Relaxed structures: Sn2S3Se

In Sn2S3Se, one Sn atom in 8 (next to 3 S and 3 Se) was replaced by V or Ge. All runs used one cell of 24 atoms, in which the atoms and the lattice relaxed.

V substituting for Sn (next to 3 S and 3 Se) in Sn2S3Se (P3m1), 1 in 8, spin-polarized, relaxed in PBE+D3(BJ) (VASP):
{"group": "P3m1", "cell": {"a": 7.38, "c": 11.557}, "sites": [["S", "1a", 0, 0, 0.748], ["S", "1b", "1/3", "2/3", 0.259], ["S", "1c", "2/3", "1/3", 0.4937], ["S", "3d", 0.0002, 0.5001, 0.7492], ["S", "3d", 0.1668, 0.3336, 0.4942], ["S", "3d", 0.316, 0.158, 0.2526], ["Se", "1c", "2/3", "1/3", 0.9897], ["Se", "3d", 0.1496, 0.2991, 0.9999], ["Sn", "1b", "1/3", "2/3", 0.6216], ["Sn", "3d", 0.0072, 0.5036, 0.1253], ["Sn", "3d", 0.3334, 0.1667, 0.6214], ["V", "1a", 0, 0, 0.1604]]}

Ge substituting for Sn (next to 3 S and 3 Se) in Sn2S3Se (P3m1), 1 in 8, relaxed in PBE+D3(BJ) (VASP):
{"group": "P3m1", "cell": {"a": 7.362, "c": 11.699}, "sites": [["Ge", "1a", 0, 0, 0.1293], ["S", "1a", 0, 0, 0.7483], ["S", "1b", "1/3", "2/3", 0.2588], ["S", "1c", "2/3", "1/3", 0.4956], ["S", "3d", 0.167, 0.3339, 0.4968], ["S", "3d", 0.3164, 0.1582, 0.2537], ["S", "3d", 0.5003, 0.0005, 0.7489], ["Se", "1c", "2/3", "1/3", 0.9936], ["Se", "3d", 0.1606, 0.3212, 0.996], ["Sn", "1b", "1/3", "2/3", 0.6231], ["Sn", "3d", 0.0003, 0.5001, 0.1328], ["Sn", "3d", 0.3332, 0.1666, 0.6223]]}
